Relaxed structures: Sn5Ge5Si2

In Sn5Ge5Si2, one Ge atom in 15 (site 1 of 5) was replaced by C, P or Pb. All runs used one cell of 36 atoms, in which the atoms and the lattice relaxed.

Sn5Ge5Si2 (P3m1), relaxed in r2SCAN+rVV10+SOC (our DFT code):
{"group": "P3m1", "cell": {"a": 4.214, "c": 20.994}, "sites": [["Ge", "1a", 0, 0, 0.1927], ["Ge", "1a", 0, 0, 0.512], ["Ge", "1a", 0, 0, 0.8536], ["Ge", "1c", "2/3", "1/3", 0.4774], ["Ge", "1c", "2/3", "1/3", 0.6832], ["Si", "1a", 0, 0, 0.3083], ["Si", "1c", "2/3", "1/3", 0.1599], ["Sn", "1a", 0, 0, 0.6387], ["Sn", "1a", 0, 0, 0.9781], ["Sn", "1c", "2/3", "1/3", 0.0366], ["Sn", "1c", "2/3", "1/3", 0.3506], ["Sn", "1c", "2/3", "1/3", 0.809]]}

Sn5Ge5Si2 (P3m1), relaxed in CAM-B3LYP (our DFT code):
{"group": "P3m1", "cell": {"a": 4.23, "c": 21.027}, "sites": [["Ge", "1a", 0, 0, 0.1927], ["Ge", "1a", 0, 0, 0.5128], ["Ge", "1a", 0, 0, 0.8533], ["Ge", "1c", "2/3", "1/3", 0.4773], ["Ge", "1c", "2/3", "1/3", 0.6835], ["Si", "1a", 0, 0, 0.3088], ["Si", "1c", "2/3", "1/3", 0.1588], ["Sn", "1a", 0, 0, 0.6397], ["Sn", "1a", 0, 0, 0.978], ["Sn", "1c", "2/3", "1/3", 0.0353], ["Sn", "1c", "2/3", "1/3", 0.3504], ["Sn", "1c", "2/3", "1/3", 0.8094]]}

Sn5Ge5Si2 (P3m1), relaxed in LDA (CP2K):
{"group": "P3m1", "cell": {"a": 4.161, "c": 20.685}, "sites": [["Ge", "1a", 0, 0, 0.1923], ["Ge", "1a", 0, 0, 0.5123], ["Ge", "1a", 0, 0, 0.8538], ["Ge", "1c", "2/3", "1/3", 0.4775], ["Ge", "1c", "2/3", "1/3", 0.6833], ["Si", "1a", 0, 0, 0.3085], ["Si", "1c", "2/3", "1/3", 0.1592], ["Sn", "1a", 0, 0, 0.639], ["Sn", "1a", 0, 0, 0.9788], ["Sn", "1c", "2/3", "1/3", 0.0355], ["Sn", "1c", "2/3", "1/3", 0.3506], ["Sn", "1c", "2/3", "1/3", 0.8093]]}

C substituting for Ge (site 1 of 5) in Sn5Ge5Si2 (P3m1), 1 in 15, relaxed in r2SCAN (our DFT code):
{"group": "P31m", "cell": {"a": 7.254, "c": 20.855}, "sites": [["C", "1a", 0, 0, 0.8519], ["Ge", "1a", 0, 0, 0.1935], ["Ge", "1a", 0, 0, 0.51], ["Ge", "2b", "1/3", "2/3", 0.1886], ["Ge", "2b", "1/3", "2/3", 0.5166], ["Ge", "2b", "1/3", "2/3", 0.8531], ["Ge", "3c", 0, 0.324, 0.6882], ["Ge", "3c", 0, 0.3367, 0.4785], ["Si", "1a", 0, 0, 0.3096], ["Si", "2b", "1/3", "2/3", 0.3054], ["Si", "3c", 0, 0.3277, 0.1566], ["Sn", "1a", 0, 0, 0.6362], ["Sn", "1a", 0, 0, 0.9595], ["Sn", "2b", "1/3", "2/3", 0.6457], ["Sn", "2b", "1/3", "2/3", 0.9782], ["Sn", "3c", 0, 0.293, 0.8155], ["Sn", "3c", 0, 0.319, 0.0321], ["Sn", "3c", 0, 0.3364, 0.3503]]}

C substituting for Ge (site 1 of 5) in Sn5Ge5Si2 (P3m1), 1 in 15, relaxed in PBEsol (our DFT code):
{"group": "P31m", "cell": {"a": 7.236, "c": 20.762}, "sites": [["C", "1a", 0, 0, 0.8518], ["Ge", "1a", 0, 0, 0.1938], ["Ge", "1a", 0, 0, 0.5089], ["Ge", "2b", "1/3", "2/3", 0.1883], ["Ge", "2b", "1/3", "2/3", 0.5165], ["Ge", "2b", "1/3", "2/3", 0.8524], ["Ge", "3c", 0, 0.3234, 0.6883], ["Ge", "3c", 0, 0.3373, 0.4788], ["Si", "1a", 0, 0, 0.3103], ["Si", "2b", "1/3", "2/3", 0.3054], ["Si", "3c", 0, 0.3275, 0.157], ["Sn", "1a", 0, 0, 0.6355], ["Sn", "1a", 0, 0, 0.9591], ["Sn", "2b", "1/3", "2/3", 0.6459], ["Sn", "2b", "1/3", "2/3", 0.9781], ["Sn", "3c", 0, 0.2918, 0.8159], ["Sn", "3c", 0, 0.3182, 0.0322], ["Sn", "3c", 0, 0.3369, 0.3503]]}

C substituting for Ge (site 1 of 5) in Sn5Ge5Si2 (P3m1), 1 in 15, relaxed in r2SCAN+rVV10+SOC (our DFT code):
{"group": "P31m", "cell": {"a": 7.221, "c": 20.775}, "sites": [["C", "1a", 0, 0, 0.8518], ["Ge", "1a", 0, 0, 0.1936], ["Ge", "1a", 0, 0, 0.5098], ["Ge", "2b", "1/3", "2/3", 0.1884], ["Ge", "2b", "1/3", "2/3", 0.5168], ["Ge", "2b", "1/3", "2/3", 0.853], ["Ge", "3c", 0, 0.3239, 0.6884], ["Ge", "3c", 0, 0.3369, 0.4785], ["Si", "1a", 0, 0, 0.3098], ["Si", "2b", "1/3", "2/3", 0.3053], ["Si", "3c", 0, 0.3276, 0.1567], ["Sn", "1a", 0, 0, 0.636], ["Sn", "1a", 0, 0, 0.9593], ["Sn", "2b", "1/3", "2/3", 0.6457], ["Sn", "2b", "1/3", "2/3", 0.9781], ["Sn", "3c", 0, 0.293, 0.8155], ["Sn", "3c", 0, 0.3186, 0.0321], ["Sn", "3c", 0, 0.3367, 0.3504]]}

C substituting for Ge (site 1 of 5) in Sn5Ge5Si2 (P3m1), 1 in 15, relaxed in HSE06 (our DFT code):
{"group": "P31m", "cell": {"a": 7.252, "c": 20.833}, "sites": [["C", "1a", 0, 0, 0.8523], ["Ge", "1a", 0, 0, 0.1936], ["Ge", "1a", 0, 0, 0.5101], ["Ge", "2b", "1/3", "2/3", 0.1886], ["Ge", "2b", "1/3", "2/3", 0.517], ["Ge", "2b", "1/3", "2/3", 0.8529], ["Ge", "3c", 0, 0.3236, 0.6887], ["Ge", "3c", 0, 0.3368, 0.4781], ["Si", "1a", 0, 0, 0.3099], ["Si", "2b", "1/3", "2/3", 0.3057], ["Si", "3c", 0, 0.3277, 0.156], ["Sn", "1a", 0, 0, 0.6364], ["Sn", "1a", 0, 0, 0.9592], ["Sn", "2b", "1/3", "2/3", 0.6462], ["Sn", "2b", "1/3", "2/3", 0.9781], ["Sn", "3c", 0, 0.2918, 0.8161], ["Sn", "3c", 0, 0.3192, 0.0315], ["Sn", "3c", 0, 0.3364, 0.35]]}

C substituting for Ge (site 1 of 5) in Sn5Ge5Si2 (P3m1), 1 in 15, relaxed in CAM-B3LYP (our DFT code):
{"group": "P31m", "cell": {"a": 7.247, "c": 20.816}, "sites": [["C", "1a", 0, 0, 0.8526], ["Ge", "1a", 0, 0, 0.1929], ["Ge", "1a", 0, 0, 0.5116], ["Ge", "2b", "1/3", "2/3", 0.1888], ["Ge", "2b", "1/3", "2/3", 0.5174], ["Ge", "2b", "1/3", "2/3", 0.853], ["Ge", "3c", 0, 0.3243, 0.6886], ["Ge", "3c", 0, 0.3361, 0.4779], ["Si", "1a", 0, 0, 0.3094], ["Si", "2b", "1/3", "2/3", 0.3061], ["Si", "3c", 0, 0.3281, 0.1557], ["Sn", "1a", 0, 0, 0.6376], ["Sn", "1a", 0, 0, 0.9601], ["Sn", "2b", "1/3", "2/3", 0.6463], ["Sn", "2b", "1/3", "2/3", 0.9778], ["Sn", "3c", 0, 0.2931, 0.816], ["Sn", "3c", 0, 0.3209, 0.0309], ["Sn", "3c", 0, 0.3357, 0.35]]}

C substituting for Ge (site 1 of 5) in Sn5Ge5Si2 (P3m1), 1 in 15, relaxed in LDA (CP2K):
{"group": "P31m", "cell": {"a": 7.131, "c": 20.465}, "sites": [["C", "1a", 0, 0, 0.8522], ["Ge", "1a", 0, 0, 0.1934], ["Ge", "1a", 0, 0, 0.51], ["Ge", "2b", "1/3", "2/3", 0.1881], ["Ge", "2b", "1/3", "2/3", 0.5171], ["Ge", "2b", "1/3", "2/3", 0.853], ["Ge", "3c", 0, 0.3236, 0.6883], ["Ge", "3c", 0, 0.337, 0.4788], ["Si", "1a", 0, 0, 0.3102], ["Si", "2b", "1/3", "2/3", 0.3056], ["Si", "3c", 0, 0.3275, 0.156], ["Sn", "1a", 0, 0, 0.6362], ["Sn", "1a", 0, 0, 0.96], ["Sn", "2b", "1/3", "2/3", 0.6462], ["Sn", "2b", "1/3", "2/3", 0.9785], ["Sn", "3c", 0, 0.2923, 0.8157], ["Sn", "3c", 0, 0.3196, 0.031], ["Sn", "3c", 0, 0.3367, 0.3506]]}

P substituting for Ge (site 1 of 5) in Sn5Ge5Si2 (P3m1), 1 in 15, relaxed in r2SCAN (our DFT code):
{"group": "P31m", "cell": {"a": 7.33, "c": 21.059}, "sites": [["Ge", "1a", 0, 0, 0.1931], ["Ge", "1a", 0, 0, 0.5106], ["Ge", "2b", "1/3", "2/3", 0.1924], ["Ge", "2b", "1/3", "2/3", 0.512], ["Ge", "2b", "1/3", "2/3", 0.8547], ["Ge", "3c", 0, 0.3312, 0.683], ["Ge", "3c", 0, 0.3342, 0.4773], ["P", "1a", 0, 0, 0.8535], ["Si", "1a", 0, 0, 0.3085], ["Si", "2b", "1/3", "2/3", 0.3078], ["Si", "3c", 0, 0.3325, 0.1604], ["Sn", "1a", 0, 0, 0.6371], ["Sn", "1a", 0, 0, 0.977], ["Sn", "2b", "1/3", "2/3", 0.639], ["Sn", "2b", "1/3", "2/3", 0.9791], ["Sn", "3c", 0, 0.3306, 0.8088], ["Sn", "3c", 0, 0.333, 0.037], ["Sn", "3c", 0, 0.3339, 0.3501]]}

P substituting for Ge (site 1 of 5) in Sn5Ge5Si2 (P3m1), 1 in 15, relaxed in PBEsol (our DFT code):
{"group": "P31m", "cell": {"a": 7.305, "c": 20.989}, "sites": [["Ge", "1a", 0, 0, 0.1932], ["Ge", "1a", 0, 0, 0.5099], ["Ge", "2b", "1/3", "2/3", 0.1922], ["Ge", "2b", "1/3", "2/3", 0.5118], ["Ge", "2b", "1/3", "2/3", 0.8548], ["Ge", "3c", 0, 0.3309, 0.6828], ["Ge", "3c", 0, 0.3345, 0.4772], ["P", "1a", 0, 0, 0.8536], ["Si", "1a", 0, 0, 0.3088], ["Si", "2b", "1/3", "2/3", 0.3078], ["Si", "3c", 0, 0.3323, 0.161], ["Sn", "1a", 0, 0, 0.6365], ["Sn", "1a", 0, 0, 0.9769], ["Sn", "2b", "1/3", "2/3", 0.6389], ["Sn", "2b", "1/3", "2/3", 0.9793], ["Sn", "3c", 0, 0.3299, 0.8087], ["Sn", "3c", 0, 0.3327, 0.0375], ["Sn", "3c", 0, 0.3342, 0.35]]}

P substituting for Ge (site 1 of 5) in Sn5Ge5Si2 (P3m1), 1 in 15, relaxed in r2SCAN+rVV10+SOC (our DFT code):
{"group": "P31m", "cell": {"a": 7.299, "c": 20.965}, "sites": [["Ge", "1a", 0, 0, 0.193], ["Ge", "1a", 0, 0, 0.5105], ["Ge", "2b", "1/3", "2/3", 0.1922], ["Ge", "2b", "1/3", "2/3", 0.5121], ["Ge", "2b", "1/3", "2/3", 0.8546], ["Ge", "3c", 0, 0.3311, 0.6831], ["Ge", "3c", 0, 0.3342, 0.4774], ["P", "1a", 0, 0, 0.8534], ["Si", "1a", 0, 0, 0.3086], ["Si", "2b", "1/3", "2/3", 0.3078], ["Si", "3c", 0, 0.3324, 0.1605], ["Sn", "1a", 0, 0, 0.637], ["Sn", "1a", 0, 0, 0.9769], ["Sn", "2b", "1/3", "2/3", 0.6391], ["Sn", "2b", "1/3", "2/3", 0.979], ["Sn", "3c", 0, 0.3306, 0.8088], ["Sn", "3c", 0, 0.333, 0.037], ["Sn", "3c", 0, 0.334, 0.3503]]}

P substituting for Ge (site 1 of 5) in Sn5Ge5Si2 (P3m1), 1 in 15, relaxed in LDA (CP2K):
{"group": "P31m", "cell": {"a": 7.206, "c": 20.663}, "sites": [["Ge", "1a", 0, 0, 0.1927], ["Ge", "1a", 0, 0, 0.5108], ["Ge", "2b", "1/3", "2/3", 0.1919], ["Ge", "2b", "1/3", "2/3", 0.5124], ["Ge", "2b", "1/3", "2/3", 0.8549], ["Ge", "3c", 0, 0.3312, 0.6829], ["Ge", "3c", 0, 0.3342, 0.4775], ["P", "1a", 0, 0, 0.8537], ["Si", "1a", 0, 0, 0.3088], ["Si", "2b", "1/3", "2/3", 0.308], ["Si", "3c", 0, 0.3323, 0.1599], ["Sn", "1a", 0, 0, 0.6373], ["Sn", "1a", 0, 0, 0.9779], ["Sn", "2b", "1/3", "2/3", 0.6393], ["Sn", "2b", "1/3", "2/3", 0.9796], ["Sn", "3c", 0, 0.3312, 0.8089], ["Sn", "3c", 0, 0.3333, 0.036], ["Sn", "3c", 0, 0.334, 0.3503]]}

Pb substituting for Ge (site 1 of 5) in Sn5Ge5Si2 (P3m1), 1 in 15, relaxed in r2SCAN (our DFT code):
{"group": "P31m", "cell": {"a": 7.372, "c": 21.205}, "sites": [["Ge", "1a", 0, 0, 0.1926], ["Ge", "1a", 0, 0, 0.5128], ["Ge", "2b", "1/3", "2/3", 0.1947], ["Ge", "2b", "1/3", "2/3", 0.5099], ["Ge", "2b", "1/3", "2/3", 0.854], ["Ge", "3c", 0, 0.3319, 0.4765], ["Ge", "3c", 0, 0.3375, 0.6807], ["Pb", "1a", 0, 0, 0.8548], ["Si", "1a", 0, 0, 0.3076], ["Si", "2b", "1/3", "2/3", 0.3095], ["Si", "3c", 0, 0.3363, 0.1614], ["Sn", "1a", 0, 0, 0.6398], ["Sn", "1a", 0, 0, 0.9882], ["Sn", "2b", "1/3", "2/3", 0.6356], ["Sn", "2b", "1/3", "2/3", 0.9785], ["Sn", "3c", 0, 0.332, 0.3503], ["Sn", "3c", 0, 0.3402, 0.0386], ["Sn", "3c", 0, 0.3544, 0.8056]]}

Pb substituting for Ge (site 1 of 5) in Sn5Ge5Si2 (P3m1), 1 in 15, relaxed in PBEsol (our DFT code):
{"group": "P31m", "cell": {"a": 7.348, "c": 21.134}, "sites": [["Ge", "1a", 0, 0, 0.1923], ["Ge", "1a", 0, 0, 0.5126], ["Ge", "2b", "1/3", "2/3", 0.1948], ["Ge", "2b", "1/3", "2/3", 0.5094], ["Ge", "2b", "1/3", "2/3", 0.8543], ["Ge", "3c", 0, 0.3317, 0.4765], ["Ge", "3c", 0, 0.3376, 0.6804], ["Pb", "1a", 0, 0, 0.8547], ["Si", "1a", 0, 0, 0.3075], ["Si", "2b", "1/3", "2/3", 0.3097], ["Si", "3c", 0, 0.3363, 0.1619], ["Sn", "1a", 0, 0, 0.6397], ["Sn", "1a", 0, 0, 0.9882], ["Sn", "2b", "1/3", "2/3", 0.6352], ["Sn", "2b", "1/3", "2/3", 0.9787], ["Sn", "3c", 0, 0.3318, 0.3502], ["Sn", "3c", 0, 0.3403, 0.0391], ["Sn", "3c", 0, 0.3549, 0.8055]]}

Pb substituting for Ge (site 1 of 5) in Sn5Ge5Si2 (P3m1), 1 in 15, relaxed in r2SCAN+rVV10+SOC (our DFT code):
{"group": "P31m", "cell": {"a": 7.336, "c": 21.114}, "sites": [["Ge", "1a", 0, 0, 0.1924], ["Ge", "1a", 0, 0, 0.5128], ["Ge", "2b", "1/3", "2/3", 0.1947], ["Ge", "2b", "1/3", "2/3", 0.5099], ["Ge", "2b", "1/3", "2/3", 0.854], ["Ge", "3c", 0, 0.3319, 0.4767], ["Ge", "3c", 0, 0.3373, 0.6808], ["Pb", "1a", 0, 0, 0.8549], ["Si", "1a", 0, 0, 0.3076], ["Si", "2b", "1/3", "2/3", 0.3096], ["Si", "3c", 0, 0.3363, 0.1614], ["Sn", "1a", 0, 0, 0.6397], ["Sn", "1a", 0, 0, 0.988], ["Sn", "2b", "1/3", "2/3", 0.6356], ["Sn", "2b", "1/3", "2/3", 0.9783], ["Sn", "3c", 0, 0.3319, 0.3505], ["Sn", "3c", 0, 0.3404, 0.0386], ["Sn", "3c", 0, 0.3537, 0.8056]]}

Pb substituting for Ge (site 1 of 5) in Sn5Ge5Si2 (P3m1), 1 in 15, relaxed in HSE06 (our DFT code):
{"group": "P31m", "cell": {"a": 7.373, "c": 21.176}, "sites": [["Ge", "1a", 0, 0, 0.1923], ["Ge", "1a", 0, 0, 0.5132], ["Ge", "2b", "1/3", "2/3", 0.1946], ["Ge", "2b", "1/3", "2/3", 0.5104], ["Ge", "2b", "1/3", "2/3", 0.8538], ["Ge", "3c", 0, 0.332, 0.4764], ["Ge", "3c", 0, 0.3372, 0.6811], ["Pb", "1a", 0, 0, 0.8551], ["Si", "1a", 0, 0, 0.3078], ["Si", "2b", "1/3", "2/3", 0.3097], ["Si", "3c", 0, 0.3363, 0.1606], ["Sn", "1a", 0, 0, 0.6403], ["Sn", "1a", 0, 0, 0.9884], ["Sn", "2b", "1/3", "2/3", 0.6363], ["Sn", "2b", "1/3", "2/3", 0.9785], ["Sn", "3c", 0, 0.3321, 0.35], ["Sn", "3c", 0, 0.3402, 0.0379], ["Sn", "3c", 0, 0.3533, 0.8061]]}

Pb substituting for Ge (site 1 of 5) in Sn5Ge5Si2 (P3m1), 1 in 15, relaxed in CAM-B3LYP (our DFT code):
{"group": "P31m", "cell": {"a": 7.368, "c": 21.134}, "sites": [["Ge", "1a", 0, 0, 0.1924], ["Ge", "1a", 0, 0, 0.5134], ["Ge", "2b", "1/3", "2/3", 0.1943], ["Ge", "2b", "1/3", "2/3", 0.511], ["Ge", "2b", "1/3", "2/3", 0.8537], ["Ge", "3c", 0, 0.3323, 0.4767], ["Ge", "3c", 0, 0.3372, 0.6814], ["Pb", "1a", 0, 0, 0.8542], ["Si", "1a", 0, 0, 0.3083], ["Si", "2b", "1/3", "2/3", 0.3097], ["Si", "3c", 0, 0.336, 0.1601], ["Sn", "1a", 0, 0, 0.6407], ["Sn", "1a", 0, 0, 0.9869], ["Sn", "2b", "1/3", "2/3", 0.6369], ["Sn", "2b", "1/3", "2/3", 0.9784], ["Sn", "3c", 0, 0.3323, 0.3503], ["Sn", "3c", 0, 0.339, 0.037], ["Sn", "3c", 0, 0.3529, 0.8065]]}

Pb substituting for Ge (site 1 of 5) in Sn5Ge5Si2 (P3m1), 1 in 15, relaxed in LDA (CP2K):
{"group": "P31m", "cell": {"a": 7.242, "c": 20.784}, "sites": [["Ge", "1a", 0, 0, 0.192], ["Ge", "1a", 0, 0, 0.513], ["Ge", "2b", "1/3", "2/3", 0.194], ["Ge", "2b", "1/3", "2/3", 0.5103], ["Ge", "2b", "1/3", "2/3", 0.8541], ["Ge", "3c", 0, 0.332, 0.4769], ["Ge", "3c", 0, 0.3371, 0.6811], ["Pb", "1a", 0, 0, 0.8548], ["Si", "1a", 0, 0, 0.3078], ["Si", "2b", "1/3", "2/3", 0.3096], ["Si", "3c", 0, 0.336, 0.1605], ["Sn", "1a", 0, 0, 0.6401], ["Sn", "1a", 0, 0, 0.9874], ["Sn", "2b", "1/3", "2/3", 0.6362], ["Sn", "2b", "1/3", "2/3", 0.979], ["Sn", "3c", 0, 0.332, 0.3505], ["Sn", "3c", 0, 0.3391, 0.0372], ["Sn", "3c", 0, 0.3518, 0.8065]]}
